Monoclinic Ti4SSe5Te2 from first principles

Ti4SSe5Te2 was modelled from Mo4SSe5Te2 (Pm; itself made from Mo2Se3Te by substitution) by replacing Mo by Ti.

How was it computed?
Structure relaxed by PBE+D3(BJ) in the program VASP. Also run on that structure: r2SCAN+rVV10 (VASP).

Computing times, on virtual CPUs of a shared server
Method | k-points | One run
PBE+D3(BJ) (VASP) | 5×9×2 | 3.6 min on 2 CPUs
r2SCAN+rVV10 (VASP) | 5×9×2 | 5.1 min on 4 CPUs
One run is the wall time to compute the 12-atom cell from scratch, at fixed geometry with those k-points, plus any analysis of its bands, orbitals and charges, which differs between methods.

The density of states is a broadened average over interpolated bands, and can be 20% or more from the value at the Fermi level itself. The formation energy's elemental references include the S8 molecule.

Where are the atoms?
data_Ti4SSe5Te2
_symmetry_space_group_name_H-M 'Pm'
_symmetry_Int_Tables_number 6
_cell_length_a 6.024
_cell_length_b 3.486
_cell_length_c 12.538
_cell_angle_alpha 90
_cell_angle_beta 90.02
_cell_angle_gamma 90
loop_
_atom_site_label
_atom_site_fract_x
_atom_site_fract_y
_atom_site_fract_z
S1 0.499 0.5 0.6231
Se1 0.8333 0.5 0.1285
Se2 0.8341 0.5 0.3837
Se3 0.9993 0 0.6101
Se4 0.3339 0 0.1291
Se5 0.334 0 0.3846
Ti1 0.0004 0 0.2561
Ti2 0.8284 0.5 0.7297
Ti3 0.5002 0.5 0.2578
Ti4 0.338 0 0.7282
Te1 0.0003 0 0.8826
Te2 0.4991 0.5 0.8864

What does the calculation predict?
Method | Formation energy (eV/atom) | Volume per atom (Å³) | Density of states within 0.4 eV of E_F (states/eV per atom)
PBE+D3(BJ) | −0.930 | 21.94 | 0.59
r2SCAN+rVV10 | n/a | n/a | 0.47

It has no band gap in PBE+D3(BJ), and the states at the Fermi level are mainly Ti d.